Bi2As4SeTe8 (Cm)

This crystal was modelled from Bi2Sb4SeTe8 (Cm; itself made from Sb2Te3 by substitution) by replacing Sb by As.

Method
VASP relaxed the cell in r2SCAN+D3(BJ), with PBE PAW potentials (As, Se, Te, Bi_d), a 450 eV cutoff, Gaussian smearing of 0.02 eV. That geometry also served for the hybrid PBE0@PBE (GPAW).

Computing times, on virtual CPUs of a shared server
Method | k-points | One run
r2SCAN+D3(BJ) (VASP) | 6×6×3 | not given
r2SCAN+rVV10 (VASP) | 6×6×3 | not given
PBE0@PBE (GPAW) | 4×4×2 | 17 min on 6 CPUs
One run is the wall time to compute the 15-atom cell from scratch, at fixed geometry with those k-points, plus any analysis of its bands, orbitals and charges, which differs between methods.

The PBE0@PBE k-mesh misses a band edge, which was reached by a step of 0.08 eV along the r2SCAN+D3(BJ) bands. Spin-orbit coupling is left out of the properties listed below, though the crystal holds Bi and Te.

Structure
Monoclinic, Cm (No. 8), with a = 21.636 Å, b = 4.132 Å, c = 11.112 Å, β = 116.0°
Se 2a (0.2033, 0, 0.3428)
As 2a (0.3981, 0, 0.8114), 2a (0.2652, 0, 0.1913), 2a (0.7406, 0, 0.8096), 2a (0.9268, 0, 0.1961)
Te 2a (0.5143, 0, 0.3573), 2a (0.1544, 0, 0.6442), 2a (0.9952, 0, 0.0021), 2a (0.8524, 0, 0.3436), 2a (0.4607, 0, 0.6367), 2a (0.3334, 0, 0.0016), 2a (0.8117, 0, 0.6578), 2a (0.6736, 0, 0.0031)
Bi 2a (0.6039, 0, 0.1961), 2a (0.0663, 0, 0.8063)

Properties
Property | Method and value
Band gap (eV) | r2SCAN+D3(BJ) gives 0.50, PBE0@PBE gives 1.19
Formation energy (eV/atom) | r2SCAN+D3(BJ) gives −0.081
Volume per atom (Å³) | r2SCAN+D3(BJ) gives 29.77
Harmonic-mean electron mass (m_e) | r2SCAN+D3(BJ) gives 0.089

In r2SCAN+D3(BJ) the gap is direct; the valence edge is mainly Te p; the conduction edge is mainly As p and Bi p.